Computed properties of RbFe2O6 (Fd-3m)

This crystal was built from KOs2O6 (Fd-3m) by replacing K by Rb, then replacing Os by Fe.

The geometry is from PBEsol (VASP, 520 eV cutoff) under symmetry constraints. Values from the machine-learned potential PET-OMat-S follow a separate relaxation.

Computing times, on virtual CPUs of a shared server
Method | k-points | One run
PBEsol (VASP) | 6×6×6 | 5.1 min on 8 CPUs
PET-OMat-S | n/a | under 1 s on 1 CPU
One run is the wall time to compute the 18-atom cell from scratch, at fixed geometry with those k-points, plus any analysis of its bands, orbitals and charges, which differs between methods.

The density of states is a broadened average over interpolated bands, and can be 20% or more from the value at the Fermi level itself. The orbitals' densities at the program's own Fermi level add up to more than the PBEsol density of states. Two such values in three are over 10% too low, and some by half. PBEsol often misses the gap of magnetic compounds like this one. Bulk RbFe2O6 was computed with parallel spins. At its relaxed geometry under PBEsol, one antiparallel start ends within 15 meV per magnetic atom, so the true order is left open. A review of the runs doubts the density of states, as the average over energy may be centred away from the program's own Fermi level.

{"space_group": "Fd-3m (No. 227, origin choice 1)", "abc_angstrom": [9.605, 9.605, 9.605], "angles": [90, 90, 90], "sites": [["O", "48f", 0, 0, 0.1932], ["Rb", "8b", 0, 0, 0.5], ["Fe", "16c", 0.125, 0.125, 0.125]]}

Property | Method and value
Formation energy (eV/atom) | PBEsol gives −1.105
Spin moment per atom (μB) | PBEsol gives 0.77
Volume per atom (Å³) | PBEsol gives 12.31, PET-OMat-S gives 13.54
Bulk modulus (GPa) | PET-OMat-S gives 71
Density of states within 0.4 eV of E_F (states/eV per atom) | PBEsol gives 0.45

It has no band gap in PBEsol, and the states at the Fermi level are mainly O p.

At 0 K, PET-OMat-S finds no imaginary vibration at the zone centre.